Relaxed structures: Cd3STe2

In Cd3STe2, one S atom in 4 was replaced by P, Se or Bi. All runs used one cell of 24 atoms, in which the atoms and the lattice relaxed.

Cd3STe2 (P3m1), relaxed in LDA (CP2K):
{"group": "P3m1", "cell": {"a": 4.409, "c": 10.811}, "sites": [["Cd", "1a", 0, 0, 0], ["Cd", "1b", "1/3", "2/3", 0.6443], ["Cd", "1c", "2/3", "1/3", 0.3541], ["S", "1c", "2/3", "1/3", 0.5861], ["Te", "1a", 0, 0, 0.2565], ["Te", "1b", "1/3", "2/3", 0.9028]]}

P substituting for S in Cd3STe2 (P3m1), 1 in 4, relaxed in r2SCAN (our DFT code):
{"group": "P3m1", "cell": {"a": 8.867, "c": 11.144}, "sites": [["Cd", "1a", 0, 0, 0.6367], ["Cd", "1b", "1/3", "2/3", 0.3583], ["Cd", "1c", "2/3", "1/3", 0.9888], ["Cd", "3d", 0.0048, 0.5024, 0.6403], ["Cd", "3d", 0.1659, 0.3317, 0.0007], ["Cd", "3d", 0.3216, 0.1608, 0.3601], ["P", "1a", 0, 0, 0.4149], ["S", "3d", 0.0001, 0.5, 0.4143], ["Te", "1b", "1/3", "2/3", 0.1008], ["Te", "1c", "2/3", "1/3", 0.738], ["Te", "3d", 0.1664, 0.3329, 0.7484], ["Te", "3d", 0.3388, 0.1694, 0.0987]]}

P substituting for S in Cd3STe2 (P3m1), 1 in 4, relaxed in PBEsol (our DFT code):
{"group": "P3m1", "cell": {"a": 8.772, "c": 11.035}, "sites": [["Cd", "1a", 0, 0, 0.6366], ["Cd", "1b", "1/3", "2/3", 0.3581], ["Cd", "1c", "2/3", "1/3", 0.9879], ["Cd", "3d", 0.0052, 0.5026, 0.6402], ["Cd", "3d", 0.1657, 0.3314, 0.0008], ["Cd", "3d", 0.3224, 0.1612, 0.3602], ["P", "1a", 0, 0, 0.4143], ["S", "3d", 0.5001, 0.0001, 0.4139], ["Te", "1b", "1/3", "2/3", 0.101], ["Te", "1c", "2/3", "1/3", 0.7376], ["Te", "3d", 0.1662, 0.3324, 0.7488], ["Te", "3d", 0.3394, 0.1697, 0.0993]]}

P substituting for S in Cd3STe2 (P3m1), 1 in 4, relaxed in LDA (CP2K):
{"group": "P3m1", "cell": {"a": 8.733, "c": 10.959}, "sites": [["Cd", "1a", 0, 0, 0.6371], ["Cd", "1b", "1/3", "2/3", 0.3579], ["Cd", "1c", "2/3", "1/3", 0.988], ["Cd", "3d", 0.0052, 0.5026, 0.6408], ["Cd", "3d", 0.1657, 0.3313, 0.001], ["Cd", "3d", 0.3229, 0.1614, 0.3598], ["P", "1a", 0, 0, 0.414], ["S", "3d", 0.5002, 0.0003, 0.4136], ["Te", "1b", "1/3", "2/3", 0.1008], ["Te", "1c", "2/3", "1/3", 0.7374], ["Te", "3d", 0.1661, 0.3321, 0.7486], ["Te", "3d", 0.3394, 0.1697, 0.0994]]}

Se substituting for S in Cd3STe2 (P3m1), 1 in 4, relaxed in r2SCAN (our DFT code):
{"group": "P3m1", "cell": {"a": 8.986, "c": 11.013}, "sites": [["Cd", "1a", 0, 0, 0.6541], ["Cd", "1b", "1/3", "2/3", 0.3549], ["Cd", "1c", "2/3", "1/3", 0.9956], ["Cd", "3d", 0.0009, 0.5004, 0.6459], ["Cd", "3d", 0.1669, 0.3338, 0.0017], ["Cd", "3d", 0.3423, 0.1712, 0.3531], ["S", "3d", 0.0004, 0.5002, 0.4147], ["Se", "1a", 0, 0, 0.414], ["Te", "1b", "1/3", "2/3", 0.0982], ["Te", "1c", "2/3", "1/3", 0.74], ["Te", "3d", 0.1678, 0.3355, 0.7453], ["Te", "3d", 0.3355, 0.1677, 0.0952]]}

Se substituting for S in Cd3STe2 (P3m1), 1 in 4, relaxed in PBEsol (our DFT code):
{"group": "P3m1", "cell": {"a": 8.897, "c": 10.902}, "sites": [["Cd", "1a", 0, 0, 0.6541], ["Cd", "1b", "1/3", "2/3", 0.355], ["Cd", "1c", "2/3", "1/3", 0.9955], ["Cd", "3d", 0.0009, 0.5004, 0.6459], ["Cd", "3d", 0.1669, 0.3337, 0.0017], ["Cd", "3d", 0.3426, 0.1713, 0.3533], ["S", "3d", 0.0005, 0.5003, 0.4145], ["Se", "1a", 0, 0, 0.4136], ["Te", "1b", "1/3", "2/3", 0.0982], ["Te", "1c", "2/3", "1/3", 0.7402], ["Te", "3d", 0.1678, 0.3356, 0.7455], ["Te", "3d", 0.3355, 0.1677, 0.0953]]}

Se substituting for S in Cd3STe2 (P3m1), 1 in 4, relaxed in LDA (CP2K):
{"group": "P3m1", "cell": {"a": 8.849, "c": 10.831}, "sites": [["Cd", "1a", 0, 0, 0.6539], ["Cd", "1b", "1/3", "2/3", 0.355], ["Cd", "1c", "2/3", "1/3", 0.9956], ["Cd", "3d", 0.0009, 0.5005, 0.6462], ["Cd", "3d", 0.1668, 0.3337, 0.0017], ["Cd", "3d", 0.342, 0.171, 0.3534], ["S", "3d", 0.0006, 0.5003, 0.4142], ["Se", "1a", 0, 0, 0.4134], ["Te", "1b", "1/3", "2/3", 0.098], ["Te", "1c", "2/3", "1/3", 0.7401], ["Te", "3d", 0.1677, 0.3354, 0.7454], ["Te", "3d", 0.3355, 0.1677, 0.0953]]}

Bi substituting for S in Cd3STe2 (P3m1), 1 in 4, spin-polarized, relaxed in r2SCAN (our DFT code):
{"group": "P3m1", "cell": {"a": 9.101, "c": 10.975}, "sites": [["Bi", "1a", 0, 0, 0.4139], ["Cd", "1a", 0, 0, 0.6879], ["Cd", "1b", "1/3", "2/3", 0.3535], ["Cd", "1c", "2/3", "1/3", 0.9909], ["Cd", "3d", "1/6", 0.3333, 0.0053], ["Cd", "3d", 0.3533, 0.1767, 0.3551], ["Cd", "3d", 0.5007, 0.0014, 0.6414], ["S", "3d", 0.0021, 0.501, 0.411], ["Te", "1b", "1/3", "2/3", 0.096], ["Te", "1c", "2/3", "1/3", 0.7338], ["Te", "3d", 0.1717, 0.3433, 0.7454], ["Te", "3d", 0.3381, 0.1691, 0.0914]]}

Bi substituting for S in Cd3STe2 (P3m1), 1 in 4, spin-polarized, relaxed in PBEsol (our DFT code) (doubtful):
{"group": "P3m1", "cell": {"a": 8.977, "c": 10.916}, "sites": [["Bi", "1a", 0, 0, 0.4145], ["Cd", "1a", 0, 0, 0.6757], ["Cd", "1b", "1/3", "2/3", 0.3545], ["Cd", "1c", "2/3", "1/3", 0.9879], ["Cd", "3d", 0.0012, 0.5006, 0.6427], ["Cd", "3d", 0.1667, 0.3334, 0.005], ["Cd", "3d", 0.353, 0.1765, 0.3543], ["S", "3d", 0.0021, 0.501, 0.4124], ["Te", "1b", "1/3", "2/3", 0.0979], ["Te", "1c", "2/3", "1/3", 0.7332], ["Te", "3d", 0.1706, 0.3411, 0.7475], ["Te", "3d", 0.3389, 0.1694, 0.0918]]}

Bi substituting for S in Cd3STe2 (P3m1), 1 in 4, spin-polarized, relaxed in LDA (CP2K) (doubtful):
{"group": "P3m1", "cell": {"a": 8.921, "c": 10.853}, "sites": [["Bi", "1a", 0, 0, 0.4148], ["Cd", "1a", 0, 0, 0.6748], ["Cd", "1b", "1/3", "2/3", 0.3548], ["Cd", "1c", "2/3", "1/3", 0.9875], ["Cd", "3d", 0.0015, 0.5008, 0.6429], ["Cd", "3d", 0.1667, 0.3334, 0.0051], ["Cd", "3d", 0.351, 0.1755, 0.3543], ["S", "3d", 0.0019, 0.5009, 0.4121], ["Te", "1b", "1/3", "2/3", 0.0981], ["Te", "1c", "2/3", "1/3", 0.7329], ["Te", "3d", 0.1704, 0.3408, 0.7477], ["Te", "3d", 0.3391, 0.1696, 0.0919]]}
